Relaxed structures: FePt2Ni

Biaxial strain was applied to FePt2Ni in the (001) plane. Positive strain is tensile. Indices refer to the conventional cell of the ordered crystal (Cmmm). On the tetragonal axes of the simpler crystal in which Fe and Ni aren't told apart, (001) is of the type {100}. The atoms and the rest of the lattice relaxed, so that the only stress is the imposed one.

FePt2Ni (Cmmm), spin-polarized, relaxed in PBEsol (VASP):
{"group": "Cmmm", "cell": {"a": 5.401, "b": 7.176, "c": 2.697}, "sites": [["Fe", "2c", 0, 0.5, 0.5], ["Ni", "2d", 0, 0, 0.5], ["Pt", "4e", 0.25, 0.25, 0]]}

FePt2Ni (Cmmm), -1% biaxial strain in the (001) plane, spin-polarized, relaxed in PBEsol (VASP):
{"group": "Cmmm", "cell": {"a": 5.347, "b": 7.104, "c": 2.721}, "sites": [["Fe", "2c", 0, 0.5, 0.5], ["Ni", "2d", 0, 0, 0.5], ["Pt", "4e", 0.25, 0.25, 0]]}

FePt2Ni (Cmmm), +1% biaxial strain in the (001) plane, spin-polarized, relaxed in PBEsol (VASP):
{"group": "Cmmm", "cell": {"a": 5.455, "b": 7.248, "c": 2.677}, "sites": [["Fe", "2c", 0, 0.5, 0.5], ["Ni", "2d", 0, 0, 0.5], ["Pt", "4e", 0.25, 0.25, 0]]}

FePt2Ni (Cmmm), +2% biaxial strain in the (001) plane, spin-polarized, relaxed in PBEsol (VASP):
{"group": "Cmmm", "cell": {"a": 5.509, "b": 7.319, "c": 2.659}, "sites": [["Fe", "2c", 0, 0.5, 0.5], ["Ni", "2d", 0, 0, 0.5], ["Pt", "4e", 0.25, 0.25, 0]]}

FePt2Ni (Cmmm), +2% biaxial strain in the (001) plane, other dimensions held, spin-polarized, relaxed in PBEsol (VASP):
{"group": "Cmmm", "cell": {"a": 5.509, "b": 7.319, "c": 2.697}, "sites": [["Fe", "2c", 0, 0.5, 0.5], ["Ni", "2d", 0, 0, 0.5], ["Pt", "4e", 0.25, 0.25, 0]]}
